Relaxed structures: MoP

In MoP, one Mo atom in 18 was replaced by Re or Bi. All runs used one cell of 36 atoms, in which the atoms and the lattice relaxed.

MoP (P3m1), relaxed in HISS:
{"group": "P3m1", "cell": {"a": 3.186, "c": 3.163}, "sites": [["Mo", "1a", 0, 0, 0.0001], ["P", "1c", "2/3", "1/3", 0.4999]]}

Re substituting for Mo in MoP (P3m1), 1 in 18, relaxed in r2SCAN:
{"group": "R3m", "cell": {"a": 9.706, "c": 19.043}, "sites": [["Mo", "3a", 0, 0, 0.1665], ["Mo", "3a", 0, 0, 0.3333], ["Mo", "3a", 0, 0, 0.5002], ["Mo", "3a", 0, 0, 0.6676], ["Mo", "3a", 0, 0, 0.9991], ["Mo", "18c", 0.0002, 0.3339, 0.3333], ["Mo", "18c", 0.0005, 0.3337, 0.1667], ["P", "9b", 0.1108, 0.2216, 0.5834], ["P", "9b", 0.111, 0.2219, 0.0832], ["P", "9b", 0.111, 0.5555, 0.5828], ["P", "9b", 0.111, 0.222, 0.4165], ["P", "9b", 0.1111, 0.5555, 0.4173], ["P", "9b", 0.1111, 0.5556, 0.9167], ["Re", "3a", 0, 0, 0.8334]]}

Re substituting for Mo in MoP (P3m1), 1 in 18, relaxed in PBEsol:
{"group": "R3m", "cell": {"a": 9.625, "c": 18.989}, "sites": [["Mo", "3a", 0, 0, 0.1665], ["Mo", "3a", 0, 0, 0.3333], ["Mo", "3a", 0, 0, 0.5002], ["Mo", "3a", 0, 0, 0.6676], ["Mo", "3a", 0, 0, 0.9991], ["Mo", "18c", 0.0002, 0.3338, 0.3333], ["Mo", "18c", 0.0007, 0.3337, 0.1667], ["P", "9b", 0.1107, 0.5553, 0.5829], ["P", "9b", 0.1108, 0.2215, 0.5835], ["P", "9b", 0.1108, 0.5554, 0.4172], ["P", "9b", 0.1109, 0.2219, 0.0832], ["P", "9b", 0.111, 0.222, 0.4165], ["P", "9b", 0.1111, 0.2222, 0.25], ["Re", "3a", 0, 0, 0.8334]]}

Re substituting for Mo in MoP (P3m1), 1 in 18, relaxed in HSE06:
{"group": "R3m", "cell": {"a": 9.607, "c": 18.992}, "sites": [["Mo", "3a", 0, 0, 0.1668], ["Mo", "3a", 0, 0, 0.3343], ["Mo", "3a", 0, 0, 0.6657], ["Mo", "3a", 0, 0, 0.8331], ["Mo", "3a", 0, 0, 0.9999], ["Mo", "18c", 0.0003, 0.334, 0], ["Mo", "18c", 0.0006, 0.3335, 0.8333], ["P", "9b", 0.1106, 0.5553, 0.2496], ["P", "9b", 0.1107, 0.2215, 0.25], ["P", "9b", 0.1108, 0.5554, 0.0839], ["P", "9b", 0.1109, 0.2219, 0.7498], ["P", "9b", 0.111, 0.222, 0.0831], ["P", "9b", 0.1111, 0.2222, 0.9168], ["Re", "3a", 0, 0, 0.5001]]}

Re substituting for Mo in MoP (P3m1), 1 in 18, relaxed in HISS:
{"group": "R3m", "cell": {"a": 9.56, "c": 18.934}, "sites": [["Mo", "3a", 0, 0, 0.1668], ["Mo", "3a", 0, 0, 0.3343], ["Mo", "3a", 0, 0, 0.6657], ["Mo", "3a", 0, 0, 0.8331], ["Mo", "3a", 0, 0, 0.9999], ["Mo", "18c", 0.0004, 0.3341, 0], ["Mo", "18c", 0.0005, 0.3334, 0.8334], ["P", "9b", 0.1106, 0.5553, 0.2496], ["P", "9b", 0.1107, 0.2215, 0.25], ["P", "9b", 0.1108, 0.5554, 0.0839], ["P", "9b", 0.1109, 0.2219, 0.7498], ["P", "9b", 0.111, 0.2221, 0.0831], ["P", "9b", 0.1111, 0.5556, 0.5835], ["Re", "3a", 0, 0, 0.5001]]}

Bi substituting for Mo in MoP (P3m1), 1 in 18, relaxed in r2SCAN:
{"group": "R3m", "cell": {"a": 9.849, "c": 19.198}, "sites": [["Bi", "3a", 0, 0, 0.8326], ["Mo", "3a", 0, 0, 0.0001], ["Mo", "3a", 0, 0, 0.1652], ["Mo", "3a", 0, 0, 0.3341], ["Mo", "3a", 0, 0, 0.5009], ["Mo", "3a", 0, 0, 0.666], ["Mo", "18c", 0.0007, 0.3377, 0.8334], ["Mo", "18c", 0.0016, 0.3284, 0.3336], ["P", "9b", 0.0941, 0.547, 0.5894], ["P", "9b", 0.0941, 0.5471, 0.4101], ["P", "9b", 0.1092, 0.2184, 0.2491], ["P", "9b", 0.1097, 0.5549, 0.2497], ["P", "9b", 0.1102, 0.2204, 0.419], ["P", "9b", 0.1105, 0.5553, 0.749]]}

Bi substituting for Mo in MoP (P3m1), 1 in 18, relaxed in PBEsol:
{"group": "R3m", "cell": {"a": 9.755, "c": 19.151}, "sites": [["Bi", "3a", 0, 0, 0.8325], ["Mo", "3a", 0, 0, 0.1652], ["Mo", "3a", 0, 0, 0.3341], ["Mo", "3a", 0, 0, 0.5011], ["Mo", "3a", 0, 0, 0.6663], ["Mo", "3a", 0, 0, 0.9997], ["Mo", "18c", 0.0007, 0.338, 0.8334], ["Mo", "18c", 0.0017, 0.3285, 0.3336], ["P", "9b", 0.0938, 0.5469, 0.4106], ["P", "9b", 0.0941, 0.547, 0.5889], ["P", "9b", 0.1092, 0.2183, 0.2492], ["P", "9b", 0.1098, 0.5549, 0.25], ["P", "9b", 0.1102, 0.2204, 0.4189], ["P", "9b", 0.1107, 0.5554, 0.7488]]}

Bi substituting for Mo in MoP (P3m1), 1 in 18, relaxed in HSE06:
{"group": "R3m", "cell": {"a": 9.751, "c": 19.125}, "sites": [["Bi", "3a", 0, 0, 0.4996], ["Mo", "3a", 0, 0, 0.0007], ["Mo", "3a", 0, 0, 0.1677], ["Mo", "3a", 0, 0, 0.333], ["Mo", "3a", 0, 0, 0.6663], ["Mo", "3a", 0, 0, 0.8317], ["Mo", "18c", 0.0009, 0.3376, 0.5001], ["Mo", "18c", 0.0019, 0.3282, 0.0003], ["P", "9b", 0.0933, 0.5466, 0.2561], ["P", "9b", 0.094, 0.547, 0.0768], ["P", "9b", 0.109, 0.218, 0.9157], ["P", "9b", 0.1094, 0.5547, 0.9163], ["P", "9b", 0.1102, 0.2205, 0.0861], ["P", "9b", 0.1105, 0.5552, 0.4153]]}

Bi substituting for Mo in MoP (P3m1), 1 in 18, relaxed in HISS:
{"group": "R3m", "cell": {"a": 9.707, "c": 19.06}, "sites": [["Bi", "3a", 0, 0, 0.4999], ["Mo", "3a", 0, 0, 0.0007], ["Mo", "3a", 0, 0, 0.1677], ["Mo", "3a", 0, 0, 0.3331], ["Mo", "3a", 0, 0, 0.6661], ["Mo", "3a", 0, 0, 0.8315], ["Mo", "18c", 0.0012, 0.3373, 0.5001], ["Mo", "18c", 0.0021, 0.328, 0.0003], ["P", "9b", 0.0928, 0.5464, 0.2563], ["P", "9b", 0.0943, 0.5472, 0.0766], ["P", "9b", 0.1088, 0.2177, 0.9156], ["P", "9b", 0.1092, 0.5546, 0.9161], ["P", "9b", 0.1103, 0.2206, 0.0865], ["P", "9b", 0.1104, 0.5552, 0.4151]]}
